Relaxed structures: SrAg2Te2

One point defect at a time was put into SrAg2Te2: Ag-on-Sr antisite; Ag vacancy; Te vacancy. The perfect cell has 25 atoms. Its lattice was held, and the atoms relaxed.

SrAg2Te2 (I4/mmm), relaxed in SCAN+rVV10 (VASP):
{"group": "I4/mmm", "cell": {"a": 4.235, "c": 15.043}, "sites": [["Ag", "4d", 0, 0.5, 0.25], ["Sr", "2a", 0, 0, 0], ["Te", "4e", 0, 0, 0.3801]]}

SrAg2Te2 (I4/mmm), relaxed in optB88-vdW (CP2K):
{"group": "I4/mmm", "cell": {"a": 4.285, "c": 15.474}, "sites": [["Ag", "4d", 0, 0.5, 0.25], ["Sr", "2a", 0, 0, 0], ["Te", "4e", 0, 0, 0.3833]]}

A neutral Ag-on-Sr antisite in SrAg2Te2 (I4/mmm), 25-atom cell, relaxed in r2SCAN (our DFT code):
{"group": "I4/m", "cell": {"a": 9.565, "c": 15.23}, "sites": [["Ag", "2a", 0, 0, 0], ["Ag", "4d", 0, 0.5, 0.25], ["Ag", "16i", 0.1002, 0.7984, 0.253], ["Sr", "8h", 0.1135, 0.3048, 0.5], ["Te", "4e", 0, 0, 0.3808], ["Te", "16i", 0.097, 0.2962, 0.1213]]}

A neutral Ag-on-Sr antisite in SrAg2Te2 (I4/mmm), 25-atom cell, relaxed in PBEsol (our DFT code):
{"group": "I4/m", "cell": {"a": 9.433, "c": 14.862}, "sites": [["Ag", "2a", 0, 0, 0], ["Ag", "4d", 0, 0.5, 0.25], ["Ag", "16i", 0.1006, 0.7975, 0.2553], ["Sr", "8h", 0.1104, 0.3048, 0.5], ["Te", "4e", 0, 0, 0.3823], ["Te", "16i", 0.0951, 0.2923, 0.1204]]}

A neutral Ag-on-Sr antisite in SrAg2Te2 (I4/mmm), 25-atom cell, relaxed in SCAN+rVV10 (VASP):
{"group": "I4/m", "cell": {"a": 9.469, "c": 15.043}, "sites": [["Ag", "2a", 0, 0, 0], ["Ag", "4d", 0, 0.5, 0.25], ["Ag", "16i", 0.1002, 0.7986, 0.2531], ["Sr", "8h", 0.1113, 0.3044, 0.5], ["Te", "4e", 0, 0, 0.3809], ["Te", "16i", 0.0968, 0.295, 0.1213]]}

A neutral Ag-on-Sr antisite in SrAg2Te2 (I4/mmm), 25-atom cell, relaxed in optB88-vdW (CP2K):
{"group": "I4/m", "cell": {"a": 9.582, "c": 15.474}, "sites": [["Ag", "2a", 0, 0, 0], ["Ag", "4d", 0, 0.5, 0.25], ["Ag", "16i", 0.0996, 0.7983, 0.2532], ["Sr", "8h", 0.1126, 0.3051, 0.5], ["Te", "4e", 0, 0, 0.3843], ["Te", "16i", 0.0975, 0.2961, 0.1183]]}

A neutral Ag vacancy in SrAg2Te2 (I4/mmm), 25-atom cell, relaxed in r2SCAN (our DFT code):
{"group": "I-4", "cell": {"a": 9.565, "c": 15.23}, "sites": [["Ag", "2a", 0, 0, 0], ["Ag", "8g", 0.0983, 0.2931, 0.4999], ["Ag", "8g", 0.1002, 0.3026, 0.0004], ["Sr", "2c", 0, 0.5, 0.25], ["Sr", "8g", 0.1032, 0.8014, 0.7471], ["Te", "4f", 0, 0.5, 0.6292], ["Te", "8g", 0.1, 0.7994, 0.3713], ["Te", "8g", 0.1002, 0.8017, 0.1282]]}

A neutral Ag vacancy in SrAg2Te2 (I4/mmm), 25-atom cell, relaxed in PBEsol (our DFT code):
{"group": "I-4", "cell": {"a": 9.433, "c": 14.862}, "sites": [["Ag", "2a", 0, 0, 0], ["Ag", "8g", 0.0993, 0.2966, 0.4998], ["Ag", "8g", 0.1004, 0.3015, 0.0004], ["Sr", "2c", 0, 0.5, 0.25], ["Sr", "8g", 0.1037, 0.8009, 0.7487], ["Te", "4f", 0, 0.5, 0.6305], ["Te", "8g", 0.0992, 0.8015, 0.3718], ["Te", "8g", 0.0997, 0.8017, 0.13]]}

A neutral Ag vacancy in SrAg2Te2 (I4/mmm), 25-atom cell, relaxed in SCAN+rVV10 (VASP):
{"group": "I-4", "cell": {"a": 9.469, "c": 15.043}, "sites": [["Ag", "2a", 0, 0, 0], ["Ag", "8g", 0.0965, 0.295, 0.5008], ["Ag", "8g", 0.1002, 0.3007, 0.0021], ["Sr", "2c", 0, 0.5, 0.25], ["Sr", "8g", 0.1028, 0.801, 0.7489], ["Te", "4f", 0, 0.5, 0.6291], ["Te", "8g", 0.099, 0.801, 0.372], ["Te", "8g", 0.1013, 0.8014, 0.1284]]}

A neutral Ag vacancy in SrAg2Te2 (I4/mmm), 25-atom cell, relaxed in optB88-vdW (CP2K):
{"group": "I-4", "cell": {"a": 9.582, "c": 15.474}, "sites": [["Ag", "2d", 0, 0.5, 0.75], ["Ag", "8g", 0.0988, 0.7924, 0.2496], ["Ag", "8g", 0.0995, 0.8023, 0.7499], ["Sr", "2a", 0, 0, 0], ["Sr", "8g", 0.1036, 0.3009, 0.4973], ["Te", "4e", 0, 0, 0.383], ["Te", "8g", 0.0991, 0.3021, 0.8824], ["Te", "8g", 0.0998, 0.3001, 0.1187]]}

A neutral Te vacancy in SrAg2Te2 (I4/mmm), 25-atom cell, relaxed in r2SCAN (our DFT code):
{"group": "I4", "cell": {"a": 9.565, "c": 15.23}, "sites": [["Ag", "4b", 0, 0.5, 0.4537], ["Ag", "8c", 0.0671, 0.8108, 0.4636], ["Ag", "8c", 0.0885, 0.8041, 0.941], ["Sr", "2a", 0, 0, 0.2528], ["Sr", "8c", 0.1055, 0.3115, 0.6984], ["Te", "2a", 0, 0, 0.7854], ["Te", "8c", 0.1039, 0.3092, 0.3182], ["Te", "8c", 0.1155, 0.2936, 0.0721]]}

A neutral Te vacancy in SrAg2Te2 (I4/mmm), 25-atom cell, relaxed in PBEsol (our DFT code):
{"group": "I4", "cell": {"a": 9.433, "c": 14.862}, "sites": [["Ag", "4b", 0, 0.5, 0.4562], ["Ag", "8c", 0.0841, 0.8135, 0.4605], ["Ag", "8c", 0.0909, 0.8039, 0.9409], ["Sr", "2a", 0, 0, 0.2436], ["Sr", "8c", 0.1035, 0.3095, 0.6975], ["Te", "2a", 0, 0, 0.7897], ["Te", "8c", 0.1008, 0.3077, 0.3194], ["Te", "8c", 0.1118, 0.2909, 0.0751]]}

A neutral Te vacancy in SrAg2Te2 (I4/mmm), 25-atom cell, relaxed in SCAN+rVV10 (VASP):
{"group": "I4", "cell": {"a": 9.469, "c": 15.043}, "sites": [["Ag", "4b", 0, 0.5, 0.4549], ["Ag", "8c", 0.0768, 0.8127, 0.4615], ["Ag", "8c", 0.0901, 0.8017, 0.9423], ["Sr", "2a", 0, 0, 0.2409], ["Sr", "8c", 0.1033, 0.3097, 0.6976], ["Te", "2a", 0, 0, 0.7904], ["Te", "8c", 0.1021, 0.3077, 0.3193], ["Te", "8c", 0.1135, 0.2927, 0.0737]]}

A neutral Te vacancy in SrAg2Te2 (I4/mmm), 25-atom cell, relaxed in optB88-vdW (CP2K):
{"group": "I4", "cell": {"a": 9.582, "c": 15.474}, "sites": [["Ag", "4b", 0, 0.5, 0.0514], ["Ag", "8c", 0.0328, 0.8009, 0.0747], ["Ag", "8c", 0.0859, 0.8046, 0.5372], ["Sr", "2a", 0, 0, 0.8739], ["Sr", "8c", 0.1079, 0.3128, 0.2967], ["Te", "2a", 0, 0, 0.3716], ["Te", "8c", 0.1061, 0.3122, 0.9127], ["Te", "8c", 0.1176, 0.2915, 0.6714]]}
